Relaxed structures: Cs3AgTe

In Cs3AgTe, every Cs atom was replaced by Li, Na, K or Rb. Each began in the structure of Cs3AgTe, and the atoms and the lattice relaxed within its symmetry.

Cs3AgTe (P63/m), relaxed in SOGGA (VASP):
{"group": "P6_3/m", "cell": {"a": 9.813, "c": 5.496}, "sites": [["Ag", "2a", 0, 0, 0.25], ["Cs", "6h", 0.0803, 0.6985, 0.75], ["Te", "2c", "1/3", "2/3", 0.25]]}

Cs3AgTe (P63/m), relaxed in HSE12s (our DFT code):
{"group": "P6_3/m", "cell": {"a": 10.105, "c": 5.719}, "sites": [["Ag", "2a", 0, 0, 0.25], ["Cs", "6h", 0.0814, 0.6945, 0.75], ["Te", "2c", "1/3", "2/3", 0.25]]}

Li3AgTe (P63/m), unstable to distortion according to a learned potential, relaxed in PBEsol (our DFT code):
{"group": "P6_3/m", "cell": {"a": 7.139, "c": 4.909}, "sites": [["Ag", "2a", 0, 0, 0.25], ["Li", "6h", 0.0863, 0.397, 0.75], ["Te", "2c", "1/3", "2/3", 0.25]]}

Li3AgTe (P63/m), unstable to distortion according to a learned potential, relaxed in SOGGA (VASP):
{"group": "P6_3/m", "cell": {"a": 7.085, "c": 4.889}, "sites": [["Ag", "2a", 0, 0, 0.25], ["Li", "6h", 0.0892, 0.3989, 0.75], ["Te", "2c", "1/3", "2/3", 0.25]]}

Li3AgTe (P63/m), unstable to distortion according to a learned potential, relaxed in HSE06 (our DFT code):
{"group": "P6_3/m", "cell": {"a": 7.236, "c": 4.971}, "sites": [["Ag", "2a", 0, 0, 0.25], ["Li", "6h", 0.0812, 0.3974, 0.75], ["Te", "2c", "1/3", "2/3", 0.25]]}

Na3AgTe (P63/m), unstable to distortion according to a learned potential, relaxed in PBEsol (our DFT code):
{"group": "P6_3/m", "cell": {"a": 8.093, "c": 5.077}, "sites": [["Ag", "2a", 0, 0, 0.25], ["Na", "6h", 0.0863, 0.3935, 0.75], ["Te", "2c", "1/3", "2/3", 0.25]]}

Na3AgTe (P63/m), unstable to distortion according to a learned potential, relaxed in SOGGA (VASP):
{"group": "P6_3/m", "cell": {"a": 8.069, "c": 5.063}, "sites": [["Ag", "2a", 0, 0, 0.25], ["Na", "6h", 0.0873, 0.394, 0.75], ["Te", "2c", "1/3", "2/3", 0.25]]}

Na3AgTe (P63/m), unstable to distortion according to a learned potential, relaxed in HSE06 (our DFT code):
{"group": "P6_3/m", "cell": {"a": 8.182, "c": 5.153}, "sites": [["Ag", "2a", 0, 0, 0.25], ["Na", "6h", 0.0844, 0.3956, 0.75], ["Te", "2c", "1/3", "2/3", 0.25]]}

K3AgTe (P63/m), relaxed in PBEsol (our DFT code):
{"group": "P6_3/m", "cell": {"a": 9.225, "c": 5.217}, "sites": [["Ag", "2a", 0, 0, 0.25], ["K", "6h", 0.0834, 0.6928, 0.75], ["Te", "2c", "1/3", "2/3", 0.25]]}

K3AgTe (P63/m), relaxed in SOGGA (VASP):
{"group": "P6_3/m", "cell": {"a": 9.227, "c": 5.194}, "sites": [["Ag", "2a", 0, 0, 0.25], ["K", "6h", 0.0834, 0.3909, 0.75], ["Te", "2c", "1/3", "2/3", 0.25]]}

K3AgTe (P63/m), relaxed in HSE06 (our DFT code):
{"group": "P6_3/m", "cell": {"a": 9.429, "c": 5.308}, "sites": [["Ag", "2a", 0, 0, 0.25], ["K", "6h", 0.0835, 0.3947, 0.75], ["Te", "2c", "1/3", "2/3", 0.25]]}

Rb3AgTe (P63/m), relaxed in PBEsol (our DFT code):
{"group": "P6_3/m", "cell": {"a": 9.575, "c": 5.351}, "sites": [["Ag", "2a", 0, 0, 0.25], ["Rb", "6h", 0.0824, 0.3874, 0.75], ["Te", "2c", "1/3", "2/3", 0.25]]}

Rb3AgTe (P63/m), relaxed in SOGGA (VASP):
{"group": "P6_3/m", "cell": {"a": 9.585, "c": 5.316}, "sites": [["Ag", "2a", 0, 0, 0.25], ["Rb", "6h", 0.0821, 0.6942, 0.75], ["Te", "2c", "1/3", "2/3", 0.25]]}

Rb3AgTe (P63/m), relaxed in HSE12s (our DFT code):
{"group": "P6_3/m", "cell": {"a": 9.888, "c": 5.423}, "sites": [["Ag", "2a", 0, 0, 0.25], ["Rb", "6h", 0.0827, 0.3941, 0.75], ["Te", "2c", "1/3", "2/3", 0.25]]}

Rb3AgTe (P63/m), relaxed in HSE06 (our DFT code):
{"group": "P6_3/m", "cell": {"a": 9.864, "c": 5.431}, "sites": [["Ag", "2a", 0, 0, 0.25], ["Rb", "6h", 0.0827, 0.393, 0.75], ["Te", "2c", "1/3", "2/3", 0.25]]}

Rb3AgTe (P63/m), held on the lattice of Cs3AgTe, relaxed in r2SCAN (our DFT code):
{"group": "P6_3/m", "cell": {"a": 10.053, "c": 5.62}, "sites": [["Ag", "2a", 0, 0, 0.25], ["Rb", "6h", 0.0835, 0.3887, 0.75], ["Te", "2c", "1/3", "2/3", 0.25]]}

Rb3AgTe (P63/m), held on the lattice of Cs3AgTe, relaxed in PBEsol (our DFT code):
{"group": "P6_3/m", "cell": {"a": 9.846, "c": 5.521}, "sites": [["Ag", "2a", 0, 0, 0.25], ["Rb", "6h", 0.0838, 0.6943, 0.75], ["Te", "2c", "1/3", "2/3", 0.25]]}

Rb3AgTe (P63/m), held on the lattice of Cs3AgTe, relaxed in SOGGA (VASP):
{"group": "P6_3/m", "cell": {"a": 9.813, "c": 5.496}, "sites": [["Ag", "2a", 0, 0, 0.25], ["Rb", "6h", 0.0838, 0.694, 0.75], ["Te", "2c", "1/3", "2/3", 0.25]]}

Rb3AgTe (P63/m), held on the lattice of Cs3AgTe, relaxed in HSE06 (our DFT code):
{"group": "P6_3/m", "cell": {"a": 10.111, "c": 5.704}, "sites": [["Ag", "2a", 0, 0, 0.25], ["Rb", "6h", 0.0845, 0.6895, 0.75], ["Te", "2c", "1/3", "2/3", 0.25]]}
